Monoclinic Ba2Sc2O5 from first principles

Ba2Sc2O5 was modelled from Ba2Bi2O5 (P21/c) by replacing Bi by Sc.

r2SCAN: meta-GGA DFT (VASP), gave the structure
HSE06: hybrid DFT (VASP), at the r2SCAN geometry
PBEsol: plane-wave DFT (VASP), relaxed for itself

Computing times, on virtual CPUs of a shared Intel Xeon server
Method | k-points | One run
r2SCAN (VASP) | 3×3×4 | 4.8 min on 8 CPUs
PBEsol (VASP) | 3×3×4 | 5.3 min on 4 CPUs
HSE06 (VASP) | 2×2×2 | 7.2 min on 16 CPUs
One run is the wall time to compute the 18-atom cell from scratch, at fixed geometry with those k-points, plus any analysis of its bands, orbitals and charges, which differs between methods.

An atom moved by 1.3 Å as the cell relaxed, so its bonds may not be those that it was built with. The cell's proportions changed by 69% as it relaxed. A machine-learned potential finds that this structure, once disturbed, distorts and gains at least 21 meV per atom. Optical values are for the mean permittivity over polarisations, from direct transitions, broadened by 0.1 eV or more, and lack excitons, local fields and phonons. They have a k-mesh of their own (4×4×6), which can leave them a few per cent off. For HSE06 they come from the transitions of r2SCAN, all moved by the difference between the direct gaps, which can jump by a few tenths of an eV where that gap changes its k-point or its bands. The onset of absorption is not the band gap. In tests on known crystals, it was typically 23% too low in PBEsol and 8% too low in r2SCAN, but 9% too high with the hybrid HSE06. In tests on transparent crystals, the index at 589 nm was typically 11% too high in PBEsol and 6% too high in r2SCAN, and 3 or 4% off with the hybrid HSE06.

The crystal is monoclinic, P21/c (No. 14), with a = 9.055 Å, b = 7.269 Å, c = 6.246 Å, β = 106.2°. Its sites are O 2a (0, 0, 0), 4e (0.732, 0.282, 0.079), 4e (0.365, 0.091, 0.138); Ba 4e (0.369, 0.440, 0.209); Sc 4e (0.204, 0.900, 0.120). Ba has 5 O at 2.57 to 3.07 Å; Sc has 4 O at 1.93 to 2.00 Å.

Property | r2SCAN | HSE06 | PBEsol
Band gap (eV) | 3.79 | 4.74 | 3.44
Formation energy (eV/atom) | −3.290 | n/a | −3.105
Volume per atom (Å³) | 21.93 | n/a | 21.46
Onset of strong absorption (10 per μm), in eV | 5.34 | 6.17 | 4.92
Reflectance at 589 nm (%) | 8.7 | 7.6 | 10.3
Refractive index at 589 nm | 1.84 | 1.76 | 1.94

In r2SCAN the gap is nearly direct; the valence edge is mainly O p.

At 0 K, the machine-learned potential SevenNet-l3i5 finds no imaginary vibration in a supercell of 72 atoms.